Trigonal Ge4SSeTe2 from first principles

Ge4SSeTe2 was derived from Pb4SSeTe2 (R-3m; itself made from Pb2STe by substitution) by replacing Pb by Ge.

How was it computed?
Structure relaxed by r2SCAN in our DFT code. Also run on that structure: the hybrid HSE06 (VASP). Relaxed separately: PBEsol (our DFT code).

Computing times, on virtual CPUs of a shared AMD EPYC server
Method | k-points | One run
r2SCAN (our DFT code) | 8×8×8 | 80 s on 1 CPU
PBEsol (our DFT code) | 8×8×8 | 40 s on 1 CPU
r2SCAN+rVV10 (our DFT code) | 8×8×8 | 46 s on 1 CPU
v2-sregTM (VASP) | 8×8×8 | not given
B3LYP+SOC (our DFT code) | 4×4×4 | 2.4 min on 8 CPUs
HSE06 (VASP) | 5×5×5 | not given
One run is the wall time to compute the 8-atom cell from scratch, at fixed geometry with those k-points, plus any analysis of its bands, orbitals and charges, which differs between methods. Semilocal runs correct the energies, forces and stresses of B3LYP+SOC (our DFT code) for a coarse k-mesh, and a single run's time leaves them out.

A machine-learned potential finds that this structure, once disturbed, distorts and gains at least 29 meV per atom. Spin-orbit coupling is left out of the properties listed below, though the crystal holds Te. The formation energy's elemental references include the S8 molecule.

Where are the atoms?
The crystal is trigonal (R-3m). Its primitive cell in POSCAR format:
Ge4SSeTe2
1.0
-2.0341 3.5232 0
2.0341 3.5232 0
-2.0341 -1.1744 -13.2114
S Se Te Ge
1 1 2 4
Direct
0.5 0 0.5
0 0 0
0.2483 0.5034 0.2551
0.7517 0.4966 0.7449
0.3732 0.2536 0.8804
0.1301 0.7398 0.6096
0.8699 0.2602 0.3904
0.6268 0.7464 0.1196

What does the calculation predict?
Property | r2SCAN | HSE06 | PBEsol
Band gap (eV) | 0.28 | 0.51 | 0.07
Formation energy (eV/atom) | −0.047 | n/a | −0.157
Volume per atom (Å³) | 23.67 | n/a | 22.87
Bulk modulus (GPa) | n/a | n/a | 62
Shear modulus (GPa) | n/a | n/a | 46

The r2SCAN gap is so narrow that the bands may be crossed or inverted. The hybrid B3LYP+SOC in our DFT code disagrees on the band gap, giving 1.16 eV.

What is known of its stability?
The polar vibrations of monochalcogenides of Ge, Sn or Pb are sensitive to the pseudopotential, the basis and, with a narrow gap or none, the k-mesh. Under one functional, two programs can differ on them by tens of cm⁻¹, and even on whether the cell is stable, so a difference between methods needn't come from the functional. At 0 K, r2SCAN finds it unstable, with imaginary vibration at the zone centre (down to 135i cm⁻¹).